Relaxed structures: InAl2N3

In InAl2N3, one N atom in 18 (site 2 of 6) was replaced by C, O or S. All runs used one cell of 36 atoms, in which the atoms and the lattice relaxed.

InAl2N3 (Cm), relaxed in r2SCAN:
{"group": "Cm", "cell": {"a": 12.002, "b": 3.233, "c": 7.715, "beta": 105.15}, "sites": [["Al", "2a", 0.0579, 0.5, 0.1026], ["Al", "2a", 0.1111, 0.5, 0.7244], ["Al", "2a", 0.2186, 0, 0.4515], ["Al", "2a", 0.393, 0.5, 0.7753], ["In", "2a", 0.277, 0, 0.0501], ["In", "2a", 0.4485, 0.5, 0.3925], ["N", "2a", 0.0231, 0, 0.6723], ["N", "2a", 0.08, 0, 0.2493], ["N", "2a", 0.1663, 0.5, 0.97], ["N", "2a", 0.2357, 0.5, 0.6016], ["N", "2a", 0.3348, 0, 0.3326], ["N", "2a", 0.414, 0, 0.9177]]}

C substituting for N (site 2 of 6) in InAl2N3 (Cm), 1 in 18, spin-polarized, relaxed in r2SCAN:
36
Lattice="-1.9972 0 7.5172 6.032 -4.8238 -0.0411 6.032 4.8238 -0.0411" pbc="T T T"
In 9.337 -1.58 0.338
In 9.337 1.58 0.338
In 3.218 0 0.356
Al 6.532 -3.2 0.727
Al 6.532 3.2 0.727
Al 6.465 0 0.757
N 6.475 -1.617 1.848
N 6.475 1.617 1.848
N 0.467 0 1.862
N 3.377 -3.217 2.484
N 3.353 0 2.461
N 3.377 3.217 2.484
In 4.616 -1.605 2.917
In 10.672 0 2.894
In 4.616 1.605 2.917
Al 7.771 -1.608 3.324
Al 7.771 1.608 3.324
Al 1.729 0 3.375
N 7.69 0 4.427
N 1.639 -1.611 4.503
N 1.639 1.611 4.503
N 4.952 -1.609 4.992
N 4.952 1.609 4.992
N -1.053 0 5.067
Al 5.939 0 5.324
Al 5.931 -3.2 5.397
Al 5.931 3.2 5.397
Al 3.193 -1.599 5.795
Al 9.229 0 5.75
Al 3.193 1.599 5.795
N 3.19 -3.207 6.86
N 3.115 0 6.877
N 3.19 3.207 6.86
N 6.108 -3.171 7.241
C 6.073 0 7.22
N 6.108 3.171 7.241

C substituting for N (site 2 of 6) in InAl2N3 (Cm), 1 in 18, spin-polarized, relaxed in PBEsol:
36
Lattice="-2.0027 0 7.5103 6.0289 -4.8315 -0.0463 6.0289 4.8315 -0.0463" pbc="T T T"
In 9.323 -1.588 0.316
In 9.323 1.588 0.316
In 3.228 0 0.355
Al 6.522 -3.208 0.726
Al 6.522 3.208 0.726
Al 6.47 0 0.752
N 6.468 -1.621 1.844
N 6.468 1.621 1.844
N 0.459 0 1.865
N 3.374 -3.22 2.47
N 3.354 0 2.458
N 3.374 3.22 2.47
In 4.613 -1.608 2.908
In 10.658 0 2.874
In 4.613 1.608 2.908
Al 7.761 -1.612 3.315
Al 7.761 1.612 3.315
Al 1.722 0 3.374
N 7.687 0 4.414
N 1.636 -1.613 4.498
N 1.636 1.613 4.498
N 4.948 -1.611 4.984
N 4.948 1.611 4.984
N -1.061 0 5.056
Al 5.942 0 5.317
Al 5.923 -3.209 5.382
Al 5.923 3.209 5.382
Al 9.213 0 5.735
Al 3.185 -1.602 5.786
Al 3.185 1.602 5.786
N 3.18 -3.211 6.849
N 3.18 3.211 6.849
N 3.111 0 6.866
N 6.098 -3.192 7.231
C 6.078 0 7.217
N 6.098 3.192 7.231

O substituting for N (site 2 of 6) in InAl2N3 (Cm), 1 in 18, relaxed in r2SCAN:
36
Lattice="-1.9989 0 7.4631 6.0345 -4.8356 -0.0415 6.0345 4.8356 -0.0415" pbc="T T T"
In 9.335 -1.566 0.337
In 3.224 0 0.349
In 9.335 1.566 0.337
Al 6.554 -3.213 0.711
Al 6.451 0 0.733
Al 6.554 3.213 0.711
N 6.506 -1.598 1.806
N 0.498 0 1.837
N 6.506 1.598 1.806
N 9.39 -1.603 2.448
N 9.39 1.603 2.448
N 3.378 0 2.456
In 10.686 0 2.836
In 4.625 -1.62 2.885
In 4.625 1.62 2.885
Al 7.758 -1.611 3.327
Al 1.741 0 3.346
Al 7.758 1.611 3.327
N 1.635 -1.61 4.471
N 7.651 0 4.47
N 1.635 1.61 4.471
N 4.968 -1.605 4.975
N -1.049 0 5.02
N 4.968 1.605 4.975
Al 5.896 0 5.315
Al 5.934 -3.217 5.358
Al 5.934 3.217 5.358
Al 3.188 -1.61 5.739
Al 9.252 0 5.71
Al 3.188 1.61 5.739
N 3.196 -3.216 6.796
N 3.145 0 6.809
N 3.196 3.216 6.796
O 5.948 0 7.139
N 6.135 -3.165 7.19
N 6.135 3.165 7.19

O substituting for N (site 2 of 6) in InAl2N3 (Cm), 1 in 18, relaxed in PBEsol:
36
Lattice="-1.9974 0 7.4657 6.0285 -4.8426 -0.0419 6.0285 4.8426 -0.0419" pbc="T T T"
In 9.323 -1.592 0.336
In 3.227 0 0.349
In 9.323 1.592 0.336
Al 6.538 -3.222 0.717
Al 6.45 0 0.739
Al 6.538 3.222 0.717
N 6.5 -1.602 1.807
N 0.492 0 1.842
N 6.5 1.602 1.807
N 9.386 -1.601 2.438
N 9.386 1.601 2.438
N 3.379 0 2.454
In 10.677 0 2.84
In 4.622 -1.623 2.887
In 4.622 1.623 2.887
Al 7.749 -1.613 3.327
Al 1.738 0 3.349
Al 7.749 1.613 3.327
N 1.636 -1.612 4.472
N 7.647 0 4.467
N 1.636 1.612 4.472
N 4.964 -1.608 4.979
N -1.053 0 5.021
N 4.964 1.608 4.979
Al 5.896 0 5.316
Al 5.928 -3.224 5.353
Al 5.928 3.224 5.353
Al 3.181 -1.613 5.74
Al 9.235 0 5.706
Al 3.181 1.613 5.74
N 3.18 -3.225 6.801
N 3.148 0 6.811
N 3.18 3.225 6.801
N 6.122 -3.18 7.192
O 5.972 0 7.152
N 6.122 3.18 7.192

S substituting for N (site 2 of 6) in InAl2N3 (Cm), 1 in 18, relaxed in r2SCAN:
36
Lattice="-2.049 0 7.5924 6.0865 -4.8801 -0.0686 6.0865 4.8801 -0.0686" pbc="T T T"
In 9.57 -1.869 0.364
In 3.234 0 0.361
In 9.57 1.869 0.364
Al 6.603 -3.253 0.695
Al 6.603 3.253 0.695
Al 6.318 0 0.865
N 6.506 -1.651 1.841
N 6.506 1.651 1.841
N 0.452 0 1.868
N 3.377 -3.26 2.524
N 3.335 0 2.504
N 3.377 3.26 2.524
In 10.746 0 2.845
In 4.611 -1.624 2.935
In 4.611 1.624 2.935
Al 7.816 -1.644 3.315
Al 7.816 1.644 3.315
Al 1.702 0 3.409
N 7.727 0 4.409
N 1.621 -1.63 4.541
N 1.621 1.63 4.541
N 4.986 -1.623 5.014
N 4.986 1.623 5.014
N -1.093 0 5.091
Al 5.957 0 5.142
Al 5.955 -3.253 5.413
Al 5.955 3.253 5.413
Al 9.304 0 5.741
Al 3.21 -1.612 5.809
Al 3.21 1.612 5.809
N 3.218 -3.241 6.868
N 3.129 0 6.905
N 3.218 3.241 6.868
N 6.11 -3.251 7.26
S 6.194 0 7.325
N 6.11 3.251 7.26

S substituting for N (site 2 of 6) in InAl2N3 (Cm), 1 in 18, relaxed in PBEsol:
36
Lattice="-2.0452 0 7.5897 6.0803 -4.8838 -0.0672 6.0803 4.8838 -0.0672" pbc="T T T"
In 9.559 -1.861 0.361
In 3.23 0 0.357
In 9.559 1.861 0.361
Al 6.594 -3.255 0.701
Al 6.594 3.255 0.701
Al 6.297 0 0.877
N 6.498 -1.655 1.846
N 6.498 1.655 1.846
N 0.453 0 1.871
N 3.381 -3.264 2.518
N 3.34 0 2.495
N 3.381 3.264 2.518
In 10.74 0 2.846
In 4.609 -1.626 2.937
In 4.609 1.626 2.937
Al 7.808 -1.646 3.317
Al 7.808 1.646 3.317
Al 1.701 0 3.409
N 7.728 0 4.41
N 1.624 -1.631 4.54
N 1.624 1.631 4.54
N 4.982 -1.627 5.016
N 4.982 1.627 5.016
N -1.089 0 5.089
Al 5.951 0 5.134
Al 5.952 -3.256 5.41
Al 5.952 3.256 5.41
Al 9.291 0 5.739
Al 3.203 -1.613 5.808
Al 3.203 1.613 5.808
N 3.215 -3.244 6.868
N 3.121 0 6.906
N 3.215 3.244 6.868
N 6.11 -3.25 7.262
S 6.178 0 7.324
N 6.11 3.25 7.262
